Relaxed structures: YSc4N5

In YSc4N5, a fraction x of the Sc atoms was replaced by Al. Every composition used one cell of 10 atoms with 4 of these sites, and the atoms and the lattice relaxed.

YAl4N5 (Immm), unstable to distortion according to a learned potential, relaxed in PBEsol (VASP):
{"group": "Immm", "cell": {"a": 2.95, "b": 4.393, "c": 14.918}, "sites": [["Al", "4i", 0, 0, 0.2046], ["Al", "4i", 0, 0, 0.3933], ["N", "2d", 0, 0.5, 0], ["N", "4j", 0, 0.5, 0.1987], ["N", "4j", 0, 0.5, 0.3831], ["Y", "2a", 0, 0, 0]]}
